Relaxed structures: MnAsSe

The outermost plane of As on both faces of a (001) film of MnAsSe was replaced by P, Sb or Bi. The film has 18 atoms in its cell. They relaxed, at the in-plane lattice that an earlier step gave it.

A (001) film of MnAsSe, about 8 Å thick (on the ordered crystal's own axes), spin-polarized, relaxed in PBEsol:
18
Lattice="5.9517 0 0 0 5.9971 0 0 0 19.4367" pbc="T T F"
Se 2.228 3.371 6.488
As 0.942 0.423 6.642
Mn 0.096 2.545 7.283
Mn 2.913 5.501 7.259
As 3.779 1.639 7.475
Se 5.183 4.7 7.455
As 2.032 4.953 9.266
Se 0.815 1.884 9.369
Mn 2.962 1.067 9.724
Mn 5.938 4.035 9.713
Se 3.791 3.217 10.068
As 5.008 0.148 10.171
Se 2.207 0.401 11.982
As 0.804 3.463 11.962
Mn 3.071 2.556 12.154
Mn 5.889 5.597 12.178
As 3.917 4.678 12.795
Se 5.204 1.73 12.949

A (001) film of MnAsSe, about 8 Å thick (on the ordered crystal's own axes), with P for the outermost As, spin-polarized, relaxed in PBEsol:
18
Lattice="5.9517 0 0 0 5.9971 0 0 0 19.4636" pbc="T T F"
Se 2.229 3.385 6.518
P 0.961 0.424 6.882
Mn 0.113 2.502 7.304
Mn 2.854 5.528 7.269
Se 5.195 4.703 7.441
As 3.784 1.625 7.462
As 2.034 4.953 9.282
Se 0.82 1.887 9.419
Mn 5.936 4.031 9.701
Mn 2.96 1.07 9.763
Se 3.796 3.214 10.045
As 5.01 0.148 10.182
Se 2.219 0.399 12.023
As 0.808 3.476 12.001
Mn 3.089 2.599 12.16
Mn 5.83 5.57 12.195
P 3.937 4.677 12.582
Se 5.205 1.716 12.946

A (001) film of MnAsSe, about 8 Å thick (on the ordered crystal's own axes), with Sb for the outermost As, spin-polarized, relaxed in PBEsol:
18
Lattice="5.9517 0 0 0 5.9971 0 0 0 19.4636" pbc="T T F"
Sb 0.832 0.381 6.02
Se 2.244 3.254 6.33
Mn 2.935 5.395 7.202
Mn 0.086 2.539 7.267
As 3.73 1.603 7.484
Se 5.257 4.731 7.466
As 2.064 4.93 9.322
Se 0.822 1.864 9.379
Mn 0.005 4.035 9.709
Mn 2.981 1.066 9.755
As 5.04 0.171 10.141
Se 3.798 3.237 10.084
Se 2.282 0.37 11.998
As 0.754 3.498 11.98
Mn 3.062 2.562 12.197
Mn 5.91 5.703 12.262
Se 5.22 1.847 13.134
Sb 3.807 4.72 13.443

A (001) film of MnAsSe, about 8 Å thick (on the ordered crystal's own axes), with Bi for the outermost As, spin-polarized, relaxed in PBEsol:
18
Lattice="5.9517 0 0 0 5.9971 0 0 0 19.4636" pbc="T T F"
Bi 0.819 0.388 5.865
Se 2.247 3.254 6.316
Mn 2.935 5.395 7.204
Mn 0.083 2.557 7.269
As 3.732 1.602 7.48
Se 5.249 4.737 7.476
As 2.073 4.923 9.328
Se 0.827 1.862 9.373
Mn 2.986 1.064 9.749
Mn 0.011 4.037 9.715
As 5.049 0.178 10.135
Se 3.803 3.239 10.09
Se 2.273 0.365 11.987
As 0.756 3.499 11.984
Mn 3.058 2.544 12.194
Mn 5.911 5.703 12.259
Se 5.223 1.847 13.148
Bi 3.795 4.713 13.599
